Relaxed structures: BaAu2Ga2

One point defect at a time was put into BaAu2Ga2: Ga vacancy (5-fold site); Ba vacancy. The perfect cell has 40 atoms. Its lattice was held, and the atoms relaxed.

A neutral Ga vacancy (5-fold site) in BaAu2Ga2 (P4/nmm), 40-atom cell, relaxed in r2SCAN:
{"group": "I4mm", "cell": {"a": 9.317, "c": 21.013}, "sites": [["Au", "2a", 0, 0, 0.2922], ["Au", "2a", 0, 0, 0.8088], ["Au", "4b", 0, 0.5, 0.3205], ["Au", "8c", 0.2495, 0.2495, 0.6866], ["Au", "8d", 0, 0.2259, 0.504], ["Au", "8d", 0, 0.2417, 0.9981], ["Ba", "2a", 0, 0, 0.1266], ["Ba", "2a", 0, 0, 0.6313], ["Ba", "4b", 0, 0.5, 0.1196], ["Ba", "8c", 0.2401, 0.2401, 0.3765], ["Ga", "2a", 0, 0, 0.9314], ["Ga", "4b", 0, 0.5, 0.4464], ["Ga", "8c", 0.2476, 0.2476, 0.0588], ["Ga", "8d", 0, 0.2574, 0.7519], ["Ga", "8d", 0, 0.2675, 0.2485]]}

A neutral Ga vacancy (5-fold site) in BaAu2Ga2 (P4/nmm), 40-atom cell, relaxed in PBEsol:
{"group": "I4mm", "cell": {"a": 9.209, "c": 20.839}, "sites": [["Au", "2a", 0, 0, 0.2934], ["Au", "2a", 0, 0, 0.8082], ["Au", "4b", 0, 0.5, 0.3213], ["Au", "8c", 0.2494, 0.2494, 0.6862], ["Au", "8d", 0, 0.2253, 0.5029], ["Au", "8d", 0, 0.2404, 0.9984], ["Ba", "2a", 0, 0, 0.1271], ["Ba", "2a", 0, 0, 0.631], ["Ba", "4b", 0, 0.5, 0.1195], ["Ba", "8c", 0.2398, 0.2398, 0.3764], ["Ga", "2a", 0, 0, 0.9299], ["Ga", "4b", 0, 0.5, 0.4466], ["Ga", "8c", 0.2478, 0.2478, 0.06], ["Ga", "8d", 0, 0.2576, 0.7519], ["Ga", "8d", 0, 0.2673, 0.2485]]}

A neutral Ba vacancy in BaAu2Ga2 (P4/nmm), 40-atom cell, relaxed in r2SCAN:
{"group": "I4mm", "cell": {"a": 9.317, "c": 21.013}, "sites": [["Au", "2a", 0, 0, 0.3177], ["Au", "2a", 0, 0, 0.8106], ["Au", "4b", 0, 0.5, 0.3106], ["Au", "8c", 0.2496, 0.2496, 0.6871], ["Au", "8d", 0, 0.2385, 0.0024], ["Au", "8d", 0, 0.2528, 0.5002], ["Ba", "2a", 0, 0, 0.6249], ["Ba", "4b", 0, 0.5, 0.1269], ["Ba", "8c", 0.2485, 0.2485, 0.3741], ["Ga", "2a", 0, 0, 0.4433], ["Ga", "2a", 0, 0, 0.9365], ["Ga", "4b", 0, 0.5, 0.4429], ["Ga", "8c", 0.2469, 0.2469, 0.0617], ["Ga", "8d", 0, 0.2331, 0.2444], ["Ga", "8d", 0, 0.2505, 0.7501]]}

A neutral Ba vacancy in BaAu2Ga2 (P4/nmm), 40-atom cell, relaxed in PBEsol:
{"group": "I4mm", "cell": {"a": 9.209, "c": 20.839}, "sites": [["Au", "2a", 0, 0, 0.3175], ["Au", "2a", 0, 0, 0.8106], ["Au", "4b", 0, 0.5, 0.3118], ["Au", "8c", 0.2499, 0.2499, 0.6869], ["Au", "8d", 0, 0.2411, 0.0012], ["Au", "8d", 0, 0.2529, 0.5006], ["Ba", "2a", 0, 0, 0.6251], ["Ba", "4b", 0, 0.5, 0.1266], ["Ba", "8c", 0.2487, 0.2487, 0.374], ["Ga", "2a", 0, 0, 0.4424], ["Ga", "2a", 0, 0, 0.9354], ["Ga", "4b", 0, 0.5, 0.4407], ["Ga", "8c", 0.2467, 0.2467, 0.0625], ["Ga", "8d", 0, 0.2377, 0.2461], ["Ga", "8d", 0, 0.2511, 0.75]]}
